Crystal record: SrZnO2 (Pna21)

The starting structure is a calculated one from the Alexandria database (agm003612065).

We optimised the atoms and lattice with plane-wave PBEsol in our DFT code, keeping the symmetry. We then ran the hybrid HSE06 (our DFT code) and r2SCAN (VASP) on the result. For comparison we relaxed it with the machine-learned potential MACE-MPA-0.

Computing times, on virtual CPUs of a shared AMD EPYC server
Method | k-points | One run
PBEsol (our DFT code) | 4×4×5 | 63 s on 1 CPU
r2SCAN (VASP) | 4×4×5 | not given
HISS (our DFT code) | 3×3×3 | 73 s on 2 CPUs
HSE06 (our DFT code) | 3×3×3 | 76 s on 2 CPUs
MACE-MPA-0 | n/a | under 1 s on 1 CPU
One run is the wall time to compute the 16-atom cell from scratch, at fixed geometry with those k-points, plus any analysis of its bands, orbitals and charges, which differs between methods. Semilocal runs correct the energies, forces and stresses of HISS (our DFT code) and HSE06 (our DFT code) for a coarse k-mesh, and a single run's time leaves them out.

The HSE06 k-mesh is coarse, which can put its gap about 0.05 eV off.

{"space_group": "Pna21 (No. 33)", "abc_angstrom": [6.245, 7.192, 5.517], "angles": [90, 90, 90], "sites": [["O", "4a", 0.0194, 0.6006, 0.3612], ["O", "4a", 0.1119, 0.1491, 0.4411], ["Zn", "4a", 0.0731, 0.6312, 0.0118], ["Sr", "4a", 0.126, 0.1143, 0.9995]]}

Sr has 4 O at 2.34 to 2.45 Å; Zn has 4 O at 1.95 to 2.01 Å.

At 0 K, PBEsol finds no imaginary vibration at the zone centre.

Property | Method and value
Band gap (eV) | PBEsol gives 2.05, HSE06 gives 3.70, r2SCAN gives 2.57
Formation energy (eV/atom) | PBEsol gives −2.083, MACE-MPA-0 gives −2.165
Volume per atom (Å³) | PBEsol gives 15.48, MACE-MPA-0 gives 16.39
Bulk modulus (GPa) | PBEsol gives 89, MACE-MPA-0 gives 76
Harmonic-mean electron mass (m_e) | PBEsol gives 0.339, HSE06 gives 0.366, r2SCAN gives 0.360
Shear modulus (GPa) | PBEsol gives 18, MACE-MPA-0 gives 18
Debye temperature from elasticity (K) | PBEsol gives 260, MACE-MPA-0 gives 260

In PBEsol the gap is direct; the valence edge is mainly O p. The force field rigid-ion Morse has no result, as it relaxes the parent to another structure.